Ti2TaAl9 (Fmmm)

The starting structure is that of TiAl3 (I4/mmm), with 1/3 of the Ti replaced by Ta in one ordered arrangement.

The geometry is from r2SCAN (500 eV cutoff) under symmetry constraints. Values from PBEsol follow a separate relaxation.

Computing times, on virtual CPUs of a shared AMD EPYC server
Method | k-points | One run
r2SCAN | 7×7×7 | 80 s on 1 CPU
PBEsol | 7×7×7 | 29 s on 1 CPU
r2SCAN+D3(BJ) | 7×7×7 | 50 s on 1 CPU
HSE06 | 7×7×7 | 71 s on 8 CPUs
PBEsol+DMFT (w2dynamics) | 8×8×8 | not given
One run is the wall time to compute the 12-atom cell from scratch, at fixed geometry with those k-points, plus any analysis of its bands, orbitals and charges, which differs between methods. DMFT's k-points and times are for primitive cells, which can have fewer atoms, and one run covers its bands and all the iterations of its loop.

The resistivity is only the part that phonons cause in a perfect, ordered crystal, by the Boltzmann equation with harmonic phonons and no thermal expansion. In tests, half of 74 compounds measured 1.1 to 2 times r2SCAN's value, or 1.2 to 2.1 times PBEsol's, in part from their defects. A quarter measured more, carbides often several times as much, and a few about a third less than was computed. Spin-orbit coupling is left out, and can matter with Ta: in tests with Ta, W, Re, Ir and Pt, leaving it out put the resistivity 4 to 36% low. The mean over directions is the inverse of the mean conductivity, and is near a polycrystal's value.

Property | Method and value
Formation energy (eV/atom) | r2SCAN gives −0.423, PBEsol gives −0.387
Volume per atom (Å³) | r2SCAN gives 15.65, PBEsol gives 15.57
Resistivity from phonons at 300 K (mean over directions), in μΩ cm | r2SCAN gives 13.9, PBEsol gives 14.2
Bulk modulus (GPa) | PBEsol gives 121

It has no band gap in r2SCAN, and the states at the Fermi level are mainly Ti d and Al p. It has none in HSE06 either. The force field EAM disagrees on the bulk modulus, giving 81 GPa. Dynamical mean-field theory (PBEsol+DMFT in w2dynamics; U = 3.7 eV and J = 0.57 eV on Ti d) describes the paramagnet at 600 K. Such results depend on U and J. The paramagnet is a Fermi liquid. It has a mass enhancement of 1.1 and no large unscreened d moment.

At 0 K, r2SCAN finds no imaginary vibration in a supercell of 96 atoms.

The crystal is orthorhombic (Fmmm). Its primitive cell in fractional coordinates:
a, b, c = 5.062, 5.062, 8.55 Å; α, β, γ = 99.73°, 80.27°, 64.59°
Al 0.5 0.5 0
Al 0.9165 0.5835 0.167
Al 0.0835 0.4165 0.833
Al 0.832 0.168 0.336
Al 0.25 0.25 0.5
Al 0.4165 0.0835 0.167
Al 0.168 0.832 0.664
Al 0.5835 0.9165 0.833
Al 0.75 0.75 0.5
Ti 0.3333 0.6667 0.3334
Ti 0.6667 0.3333 0.6666
Ta 0 0 0